Relaxed structures: HgS

Shear strain was applied to HgS between [11-20] and [1-100]. The strain is the decrease of the right angle between them, in hundredths of a radian. Only the atoms relaxed in the strained cells.

HgS (P63mc), relaxed in LAK (VASP):
{"group": "P6_3mc", "cell": {"a": 4.278, "c": 20.951}, "sites": [["Hg", "2a", 0, 0, 0.4999], ["Hg", "2b", "1/3", "2/3", 0.1665], ["Hg", "2b", "1/3", "2/3", 0.8332], ["S", "2a", 0, 0, 0.1252], ["S", "2b", "1/3", "2/3", 0.2918], ["S", "2b", "1/3", "2/3", 0.9584]]}

HgS (P63mc), +1.12% shear strain between [11-20] and [1-100], relaxed in PBEsol (VASP):
{"group": "P2_1", "cell": {"a": 4.145, "b": 20.395, "c": 4.165, "beta": 119.52}, "sites": [["Hg", "2a", 0.0001, 0.0001, 0.0041], ["Hg", "2a", 0.3333, 0.8334, 0.6691], ["Hg", "2a", 0.3334, 0.1668, 0.6682], ["S", "2a", 0, 0.3748, 0.9941], ["S", "2a", 0.3333, 0.7083, 0.6687], ["S", "2a", 0.3334, 0.0416, 0.6676]]}

HgS (P63mc), +2.25% shear strain between [11-20] and [1-100], relaxed in PBEsol (VASP):
{"group": "P2_1", "cell": {"a": 4.125, "b": 20.395, "c": 4.165, "beta": 119.03}, "sites": [["Hg", "2a", 0, 0.0001, 0.0103], ["Hg", "2a", 0.3331, 0.8334, 0.6746], ["Hg", "2a", 0.3335, 0.1668, 0.6692], ["S", "2a", 0.0005, 0.3748, 0.9854], ["S", "2a", 0.333, 0.7083, 0.6711], ["S", "2a", 0.3334, 0.0416, 0.6704]]}

HgS (P63mc), +2.25% shear strain between [11-20] and [1-100], relaxed in LAK (VASP):
{"group": "P2_1", "cell": {"a": 4.236, "b": 20.951, "c": 4.278, "beta": 119.03}, "sites": [["Hg", "2a", 0.0018, 0.5, 0.9872], ["Hg", "2a", 0.3305, 0.1668, 0.6649], ["Hg", "2a", 0.3306, 0.8335, 0.6726], ["S", "2a", 0.002, 0.3748, 0.9865], ["S", "2a", 0.3314, 0.0416, 0.6721], ["S", "2a", 0.3356, 0.7082, 0.6744]]}

HgS (P63mc), +3.38% shear strain between [11-20] and [1-100], relaxed in PBEsol (VASP):
{"group": "P2_1", "cell": {"a": 4.104, "b": 20.395, "c": 4.166, "beta": 118.54}, "sites": [["Hg", "2a", 0.0003, 0.5001, 0.9846], ["Hg", "2a", 0.3324, 0.8334, 0.6785], ["Hg", "2a", 0.3336, 0.1668, 0.6703], ["S", "2a", 0.0013, 0.3748, 0.9782], ["S", "2a", 0.3328, 0.7083, 0.6734], ["S", "2a", 0.3333, 0.0416, 0.6722]]}
